Relaxed structures: Sr2OsH6

In Sr2OsH6, a fraction x of the Sr atoms was replaced by Ca. Every composition used one cell of 9 atoms with 2 of these sites, and the atoms and the lattice relaxed.

Sr2OsH6 (Fm-3m), relaxed in PBEsol (Quantum ESPRESSO):
{"group": "Fm-3m", "cell": {"a": 7.545}, "sites": [["H", "24e", 0, 0, 0.2287], ["Os", "4a", 0, 0, 0], ["Sr", "8c", 0.25, 0.25, 0.25]]}

Sr2OsH6 (Fm-3m), relaxed in PW91 (VASP):
{"group": "Fm-3m", "cell": {"a": 7.652}, "sites": [["H", "24e", 0, 0, 0.2271], ["Os", "4a", 0, 0, 0], ["Sr", "8c", 0.25, 0.25, 0.25]]}

Sr2OsH6 (Fm-3m), relaxed in PBE (CP2K):
{"group": "Fm-3m", "cell": {"a": 7.657}, "sites": [["H", "24e", 0, 0, 0.2263], ["Os", "4a", 0, 0, 0], ["Sr", "8c", 0.25, 0.25, 0.25]]}

SrCaOsH6 (F-43m), relaxed in PW91 (VASP):
{"group": "F-43m", "cell": {"a": 7.458}, "sites": [["Ca", "4c", 0.25, 0.25, 0.25], ["H", "24f", 0, 0, 0.2325], ["Os", "4a", 0, 0, 0], ["Sr", "4d", 0.25, 0.25, 0.75]]}

SrCaOsH6 (F-43m), relaxed in r2SCAN+SOC (VASP):
{"group": "F-43m", "cell": {"a": 7.435}, "sites": [["Ca", "4c", 0.25, 0.25, 0.25], ["H", "24f", 0, 0, 0.2318], ["Os", "4a", 0, 0, 0], ["Sr", "4d", 0.25, 0.25, 0.75]]}

SrCaOsH6 (F-43m), relaxed in PBE (CP2K):
{"group": "F-43m", "cell": {"a": 7.464}, "sites": [["Ca", "4c", 0.25, 0.25, 0.25], ["H", "24f", 0, 0, 0.2316], ["Os", "4a", 0, 0, 0], ["Sr", "4d", 0.25, 0.25, 0.75]]}

Ca2OsH6 (Fm-3m), relaxed in PBEsol (Quantum ESPRESSO):
{"group": "Fm-3m", "cell": {"a": 7.15}, "sites": [["Ca", "8c", 0.25, 0.25, 0.25], ["H", "24e", 0, 0, 0.2402], ["Os", "4a", 0, 0, 0]]}

Ca2OsH6 (Fm-3m), relaxed in PW91 (VASP):
{"group": "Fm-3m", "cell": {"a": 7.237}, "sites": [["Ca", "8c", 0.25, 0.25, 0.25], ["H", "24e", 0, 0, 0.2389], ["Os", "4a", 0, 0, 0]]}

Ca2OsH6 (Fm-3m), relaxed in r2SCAN+SOC (VASP):
{"group": "Fm-3m", "cell": {"a": 7.222}, "sites": [["Ca", "8c", 0.25, 0.25, 0.25], ["H", "24e", 0, 0, 0.2378], ["Os", "4a", 0, 0, 0]]}
